Monoclinic KNa3Ag2SbBi from first principles

KNa3Ag2SbBi was derived from Na4Ag2SbBi (Amm2) by replacing 25% of the Na by K in an ordered pattern.

Method
VASP relaxed the cell in PBEsol, with PBE PAW potentials (Na_pv, K_sv, Ag, Sb, Bi_d), a 450 eV cutoff, Gaussian smearing of 0.02 eV. A copy was also relaxed with the hybrid HSE06 (VASP) and the machine-learned potential SevenNet-l3i5.

Computing times, on virtual CPUs of a shared Intel Xeon server
Method | k-points | One run
PBEsol (VASP) | 5×5×5 | not given
r2SCAN (GPAW) | 5×5×5 | 4.5 min on 8 CPUs
HSEsol (VASP) | 3×3×3 | not given
HSE06 (VASP) | 3×3×3 | not given
SevenNet-l3i5 | n/a | under 1 s on 1 CPU
One run is the wall time to compute the 8-atom cell from scratch, at fixed geometry with those k-points, plus any analysis of its bands, orbitals and charges, which differs between methods. Semilocal runs correct the energies, forces and stresses of HSE06 (VASP) for a coarse k-mesh, and a single run's time leaves them out.

Spin-orbit coupling is left out of the properties listed below, though the crystal holds Bi and Sb. The HSE06 k-mesh is coarse, which can put its gap about 0.05 eV off.

Structure
The crystal is monoclinic (Pm). Its primitive cell in JSON:
{"lattice_angstrom": [[5.8232, 0.0, 0.0], [0.0, 4.7191, 3.8126], [0.0, -5.0171, 4.1701]], "species": ["K", "Na", "Na", "Na", "Ag", "Ag", "Sb", "Bi"], "fractional": [[0.0, 0.1989, 0.8275], [0.0, 0.8283, 0.1673], [0.5, 0.4898, 0.1513], [0.5, 0.1158, 0.4825], [0.2517, 0.6603, 0.6626], [0.7483, 0.6603, 0.6626], [0.5, 0.9338, 0.9538], [0.0, 0.3795, 0.3591]]}

Properties
Band gap (eV): PBEsol gives 0.54, HSE06 gives 0.99
Formation energy (eV/atom): PBEsol gives −0.293, HSE06 gives −0.382, SevenNet-l3i5 gives −0.336
Volume per atom (Å³): PBEsol gives 28.25, HSE06 gives 29.48, SevenNet-l3i5 gives 29.79
Bulk modulus (GPa): PBEsol gives 24, SevenNet-l3i5 gives 22

In PBEsol the gap is indirect; the valence edge is mainly Bi p and Sb p; the conduction edge is mainly Ag p and Na s.

Stability
At 0 K, PBEsol finds no imaginary vibration at the zone centre. Its PBEsol energy of mixing from Na4Ag2SbBi and K4Ag2SbBi in the Amm2 structure is +17 meV/atom.